Relaxed structures: SrSi2

Superlattices of SrSi2 and SrGa2 were built with (100) interfaces. Each has n planes of Si and then n of Ga, and n was varied. Each stands free: its atoms and lattice relaxed, so the two kinds of layer share one in-plane lattice. The two pure crystals are given unstrained, in the same structure.

SrGaSi (Pmma), 1 + 1 superlattice, relaxed in PBE (VASP):
{"group": "Pmma", "cell": {"a": 4.529, "b": 4.365, "c": 14.706}, "sites": [["Ga", "2e", 0.25, 0, 0.2844], ["Ga", "2e", 0.25, 0, 0.4577], ["Si", "2f", 0.25, 0.5, 0.0377], ["Si", "2f", 0.25, 0.5, 0.1982], ["Sr", "2e", 0.25, 0, 0.8816], ["Sr", "2f", 0.25, 0.5, 0.6343]]}

SrGaSi (Pmma), 1 + 1 superlattice, relaxed in PBEsol (CP2K):
{"group": "Pmma", "cell": {"a": 4.458, "b": 4.301, "c": 14.572}, "sites": [["Ga", "2e", 0.25, 0, 0.2855], ["Ga", "2e", 0.25, 0, 0.4578], ["Si", "2f", 0.25, 0.5, 0.0382], ["Si", "2f", 0.25, 0.5, 0.1994], ["Sr", "2e", 0.25, 0, 0.8811], ["Sr", "2f", 0.25, 0.5, 0.6334]]}

SrGaSi (Pmna), 2 + 2 superlattice, relaxed in PBE (VASP):
{"group": "Pmna", "cell": {"a": 4.507, "b": 8.827, "c": 14.659}, "sites": [["Ga", "4h", 0, 0.1268, 0.0395], ["Ga", "4h", 0, 0.1371, 0.2098], ["Si", "4h", 0, 0.375, 0.9527], ["Si", "4h", 0, 0.3808, 0.7905], ["Sr", "4h", 0, 0.1324, 0.6298], ["Sr", "4h", 0, 0.3832, 0.3806]]}

SrGaSi (Pmna), 2 + 2 superlattice, relaxed in PBEsol (CP2K):
{"group": "Pmna", "cell": {"a": 4.419, "b": 8.698, "c": 14.552}, "sites": [["Ga", "4h", 0, 0.1262, 0.0402], ["Ga", "4h", 0, 0.1369, 0.2096], ["Si", "4h", 0, 0.3741, 0.9536], ["Si", "4h", 0, 0.3795, 0.7914], ["Sr", "4h", 0, 0.1296, 0.6297], ["Sr", "4h", 0, 0.3816, 0.3798]]}

SrGa2 (I41/amd), relaxed in r2SCAN (VASP):
{"group": "I4_1/amd", "origin": 2, "cell": {"a": 4.435, "c": 15.315}, "sites": [["Ga", "8e", 0, 0.25, 0.291], ["Sr", "4a", 0, 0.25, 0.875]]}

SrGa2 (I41/amd), relaxed in PBE (VASP):
{"group": "I4_1/amd", "origin": 2, "cell": {"a": 4.465, "c": 15.528}, "sites": [["Ga", "8e", 0, 0.25, 0.2914], ["Sr", "4a", 0, 0.25, 0.875]]}

SrGa2 (I41/amd), relaxed in PBEsol (CP2K):
{"group": "I4_1/amd", "origin": 2, "cell": {"a": 4.402, "c": 15.334}, "sites": [["Ga", "8e", 0, 0.25, 0.2914], ["Sr", "4a", 0, 0.25, 0.875]]}
